Relaxed structures: CrO2

In CrO2, every Cr atom was replaced by Ti or W. Each began in the structure of CrO2, and the atoms and the lattice relaxed within its symmetry.

WO2 (P42/mnm), held on the lattice of CrO2, relaxed in PBE (VASP):
{"group": "P4_2/mnm", "cell": {"a": 4.448, "c": 2.925}, "sites": [["O", "4f", 0.2044, 0.2044, 0], ["W", "2b", 0, 0, 0.5]]}
